Relaxed structures: BiSeBr

Sheets with different numbers of (0001) layers were taken from layered BiSeBr, stacked as in the bulk. Each sheet stands free in vacuum, and its atoms and in-plane lattice relaxed.

BiSeBr (P3m1), relaxed in HSE06+D3 (VASP):
{"group": "P3m1", "cell": {"a": 4.136, "c": 6.541}, "sites": [["Bi", "1a", 0, 0, 0.0021], ["Br", "1c", "2/3", "1/3", 0.7109], ["Se", "1b", "1/3", "2/3", 0.2346]]}

BiSeBr (P3m1), relaxed in rVV10 (our DFT code):
{"group": "P3m1", "cell": {"a": 4.201, "c": 6.313}, "sites": [["Bi", "1a", 0, 0, 0.0035], ["Br", "1c", "2/3", "1/3", 0.6919], ["Se", "1b", "1/3", "2/3", 0.2522]]}

BiSeBr (P3m1), relaxed in LDA (GPAW):
{"group": "P3m1", "cell": {"a": 4.071, "c": 6.135}, "sites": [["Bi", "1a", 0, 0, 0.0025], ["Br", "1c", "2/3", "1/3", 0.6906], ["Se", "1b", "1/3", "2/3", 0.2545]]}

A sheet of BiSeBr (P3m1), 1 layer, relaxed in HSE06+D3 (VASP):
3
Lattice="4.1341 0 0 -2.0671 3.5803 0 0 0 16.537" pbc="T T F"
Br 2.067 1.193 6.56
Bi 0 0 8.456
Se 0 2.387 9.988

A sheet of BiSeBr (P3m1), 1 layer, relaxed in rVV10 (our DFT code):
3
Lattice="4.1847 0 0 -2.0923 3.624 0 0 0 16.537" pbc="T T F"
Br 2.092 1.208 6.509
Bi 0 0 8.455
Se 0 2.416 10.04

A sheet of BiSeBr (P3m1), 1 layer, relaxed in r2SCAN+D3(BJ) (our DFT code):
3
Lattice="4.1296 0 0 -2.0648 3.5764 0 0 0 16.537" pbc="T T F"
Br 2.065 1.192 6.543
Bi 0 0 8.457
Se 0 2.384 10.005

A sheet of BiSeBr (P3m1), 1 layer, relaxed in LDA (GPAW):
3
Lattice="4.0575 0 0 -2.0287 3.5139 0 0 0 16.537" pbc="T T F"
Br 2.029 1.171 6.559
Bi 0 0 8.446
Se 0 2.343 10

A sheet of BiSeBr (P3m1), 2 layers, relaxed in HSE06+D3 (VASP):
6
Lattice="4.1371 0 0 -2.0685 3.5828 0 0 0 22.8508" pbc="T T F"
Br 2.069 1.194 6.441
Bi 0 0 8.334
Se 0 2.389 9.861
Br 2.069 1.194 13.003
Bi 0 0 14.891
Se 0 2.389 16.42

A sheet of BiSeBr (P3m1), 2 layers, relaxed in rVV10 (our DFT code):
6
Lattice="4.1933 0 0 -2.0967 3.6315 0 0 0 22.8508" pbc="T T F"
Br 2.097 1.211 6.492
Bi 0 0 8.435
Se 0 2.421 10.018
Br 2.097 1.211 12.845
Bi 0 0 14.791
Se 0 2.421 16.37

A sheet of BiSeBr (P3m1), 2 layers, relaxed in r2SCAN+D3(BJ) (our DFT code):
6
Lattice="4.1316 0 0 -2.0658 3.5781 0 0 0 22.8508" pbc="T T F"
Br 2.066 1.193 6.47
Bi 0 0 8.383
Se 0 2.385 9.928
Br 2.066 1.193 12.935
Bi 0 0 14.846
Se 0 2.385 16.39

A sheet of BiSeBr (P3m1), 2 layers, relaxed in LDA (GPAW):
6
Lattice="4.0654 0 0 -2.0327 3.5207 0 0 0 22.8508" pbc="T T F"
Br 2.033 1.174 6.633
Bi 0 0 8.518
Se 0 2.347 10.076
Br 2.033 1.174 12.795
Bi 0 0 14.69
Se 0 2.347 16.238

A sheet of BiSeBr (P3m1), 4 layers, relaxed in HSE06+D3 (VASP):
12
Lattice="4.1375 0 0 -2.0687 3.5832 0 0 0 35.4786" pbc="T T F"
Br 2.069 1.194 6.182
Bi 0 0 8.075
Se 0 2.389 9.602
Br 2.069 1.194 12.758
Bi 0 0 14.645
Se 0 2.389 16.171
Br 2.069 1.194 19.319
Bi 0 0 21.207
Se 0 2.389 22.732
Br 2.069 1.194 25.89
Bi 0 0 27.778
Se 0 2.389 29.308

A sheet of BiSeBr (P3m1), 4 layers, relaxed in rVV10 (our DFT code):
12
Lattice="4.1965 0 0 -2.0982 3.6343 0 0 0 35.4786" pbc="T T F"
Br 2.098 1.211 6.458
Bi 0 0 8.399
Se 0 2.423 9.982
Br 2.098 1.211 12.808
Bi 0 0 14.754
Se 0 2.423 16.334
Br 2.098 1.211 19.156
Bi 0 0 21.102
Se 0 2.423 22.682
Br 2.098 1.211 25.509
Bi 0 0 27.453
Se 0 2.423 29.031

A sheet of BiSeBr (P3m1), 4 layers, relaxed in r2SCAN+D3(BJ) (our DFT code):
12
Lattice="4.1325 0 0 -2.0663 3.5789 0 0 0 35.4786" pbc="T T F"
Br 2.066 1.193 6.336
Bi 0 0 8.248
Se 0 2.386 9.793
Br 2.066 1.193 12.795
Bi 0 0 14.705
Se 0 2.386 16.247
Br 2.066 1.193 19.242
Bi 0 0 21.152
Se 0 2.386 22.694
Br 2.066 1.193 25.696
Bi 0 0 27.607
Se 0 2.386 29.151

A sheet of BiSeBr (P3m1), 4 layers, relaxed in LDA (GPAW):
12
Lattice="4.0697 0 0 -2.0348 3.5244 0 0 0 35.4786" pbc="T T F"
Br 2.035 1.175 6.792
Bi 0 0 8.675
Se 0 2.35 10.23
Br 2.035 1.175 12.946
Bi 0 0 14.841
Se 0 2.35 16.394
Br 2.035 1.175 19.105
Bi 0 0 21.001
Se 0 2.35 22.553
Br 2.035 1.175 25.266
Bi 0 0 27.159
Se 0 2.35 28.704
